Relaxed structures: LaTlSSe

In LaTlSSe, a fraction x of the Se atoms was replaced by Te. Every composition used one cell of 12 atoms with 3 of these sites, and the atoms and the lattice relaxed.

LaTlSSe (R3m), relaxed in r2SCAN+SOC:
{"group": "R3m", "cell": {"a": 4.348, "c": 22.607}, "sites": [["La", "3a", 0, 0, 0.4968], ["S", "3a", 0, 0, 0.7672], ["Se", "3a", 0, 0, 0.2399], ["Tl", "3a", 0, 0, 0.9989]]}

La3Tl3S3TeSe2 (Cm), relaxed in PBEsol:
{"group": "Cm", "cell": {"a": 7.495, "b": 12.988, "c": 7.888, "beta": 108.59}, "sites": [["La", "2a", 0.1674, 0, 0.4839], ["La", "4b", 0.1574, 0.33, 0.4833], ["S", "2a", 0.4358, 0, 0.3017], ["S", "4b", 0.4317, 0.3367, 0.3013], ["Se", "4b", 0.4048, 0.1673, 0.7131], ["Te", "2a", 0.415, 0.5, 0.7473], ["Tl", "2a", 0.1484, 0.5, 0.0032], ["Tl", "4b", 0.177, 0.1771, 0.9969]]}

La3Tl3S3TeSe2 (Cm), relaxed in r2SCAN+SOC:
{"group": "Cm", "cell": {"a": 7.601, "b": 13.173, "c": 8.055, "beta": 108.47}, "sites": [["La", "2a", 0.1676, 0, 0.4841], ["La", "4b", 0.1575, 0.33, 0.4841], ["S", "2a", 0.4374, 0, 0.3064], ["S", "4b", 0.433, 0.3365, 0.3061], ["Se", "4b", 0.4041, 0.1672, 0.7116], ["Te", "2a", 0.4157, 0.5, 0.7488], ["Tl", "2a", 0.1465, 0.5, 0.9995], ["Tl", "4b", 0.1759, 0.1777, 0.9916]]}

La3Tl3S3Te2Se (Cm), relaxed in PBEsol:
{"group": "Cm", "cell": {"a": 7.561, "b": 13.103, "c": 7.961, "beta": 108.6}, "sites": [["La", "2a", 0.015, 0.5, 0.5241], ["La", "4b", 0.0049, 0.1636, 0.5227], ["S", "2a", 0.2349, 0, 0.6966], ["S", "4b", 0.2323, 0.3298, 0.697], ["Se", "2a", 0.2641, 0.5, 0.2964], ["Te", "4b", 0.2538, 0.166, 0.2596], ["Tl", "2a", 0.4745, 0.5, 0.0034], ["Tl", "4b", 0.0106, 0.3447, 0.9979]]}

La3Tl3S3Te2Se (Cm), relaxed in r2SCAN:
{"group": "Cm", "cell": {"a": 7.674, "b": 13.297, "c": 8.152, "beta": 108.42}, "sites": [["La", "2a", 0.0145, 0.5, 0.5218], ["La", "4b", 0.0046, 0.1635, 0.522], ["S", "2a", 0.2341, 0, 0.6927], ["S", "4b", 0.2307, 0.3302, 0.6931], ["Se", "2a", 0.2657, 0.5, 0.2996], ["Te", "4b", 0.254, 0.1663, 0.2612], ["Tl", "2a", 0.4756, 0.5, 0.0069], ["Tl", "4b", 0.0115, 0.3449, 0.0006]]}

La3Tl3S3Te2Se (Cm), relaxed in r2SCAN+SOC:
{"group": "Cm", "cell": {"a": 7.674, "b": 13.297, "c": 8.141, "beta": 108.45}, "sites": [["La", "2a", 0.4852, 0, 0.4773], ["La", "4b", 0.4954, 0.3365, 0.4778], ["S", "2a", 0.2665, 0.5, 0.3089], ["S", "4b", 0.2698, 0.1699, 0.3086], ["Se", "2a", 0.2347, 0, 0.7012], ["Te", "4b", 0.2466, 0.3338, 0.7409], ["Tl", "2a", 0.0242, 0, 0.9902], ["Tl", "4b", 0.4871, 0.1547, 0.9964]]}

LaTlSTe (R3m), relaxed in HSE06:
{"group": "R3m", "cell": {"a": 4.461, "c": 23.652}, "sites": [["La", "3a", 0, 0, 0.4909], ["S", "3a", 0, 0, 0.7708], ["Te", "3a", 0, 0, 0.2427], ["Tl", "3a", 0, 0, 0.9985]]}

LaTlSTe (R3m), relaxed in r2SCAN+SOC:
{"group": "R3m", "cell": {"a": 4.474, "c": 23.352}, "sites": [["La", "3a", 0, 0, 0.4904], ["S", "3a", 0, 0, 0.7696], ["Te", "3a", 0, 0, 0.2435], ["Tl", "3a", 0, 0, 0.9993]]}
